Sc4SiGeTe2 (P2/m)

Sc4SiGeTe2 was built from Sc2GeS (R-3m) by making a 1 + 1 superlattice of Ge and Sn (11-20) planes ({110} on the underlying cubic axes), then replacing Sn by Si, then replacing S by Te.

r2SCAN: meta-GGA DFT (VASP), gave the structure
PBEsol: plane-wave DFT (GPAW), relaxed for itself
MACE-MPA-0: machine-learned potential, relaxed for itself

Computing times, on virtual CPUs of a shared AMD EPYC server
Method | k-points | One run
r2SCAN (VASP) | 6×10×6 | not given
r2SCAN (GPAW) | 6×10×6 | 42 min on 8 CPUs
PBEsol (GPAW) | 6×10×6 | 6.2 min on 8 CPUs
SCAN (VASP) | 6×10×6 | not given
r2SCAN-L (VASP) | 6×10×6 | not given
HSE06 (VASP) | 6×10×6 | not given
HSEsol (VASP) | 4×6×4 | not given
MACE-MPA-0 | n/a | under 1 s on 1 CPU
One run is the wall time to compute the 8-atom cell from scratch, at fixed geometry with those k-points, plus any analysis of its bands, orbitals and charges, which differs between methods. HSE06 (VASP) takes its exact exchange from every second k-point along each axis.

The density of states is a broadened average over interpolated bands, and can be 20% or more from the value at the Fermi level itself.

Property | r2SCAN | PBEsol | MACE-MPA-0
Formation energy (eV/atom) | −1.142 | −1.028 | −0.996
Volume per atom (Å³) | 23.35 | 22.25 | 23.25
Bulk modulus (GPa) | n/a | n/a | 68
Density of states at E_F (states/eV per atom) | 0.14 | 0.21 | n/a

It has no band gap in r2SCAN, and the states at the Fermi level are mainly Sc d. It has none in HSE06 either.

At 0 K, MACE-MPA-0 finds no imaginary vibration in a supercell of 32 atoms.

The crystal is monoclinic (P2/m). Its primitive cell in extended XYZ format, in Å:
8
Lattice="-2.2502 6.5641 0 0 0 4.0067 7.1056 -0.0103 0" pbc="T T T"
Te 2.428 3.277 0
Te 3.553 -0.005 2.003
Sc -0.127 4.852 0
Sc 1.001 1.559 2.003
Sc 4.983 1.701 0
Sc 3.854 4.995 2.003
Si 0 0 0
Ge -1.125 3.282 2.003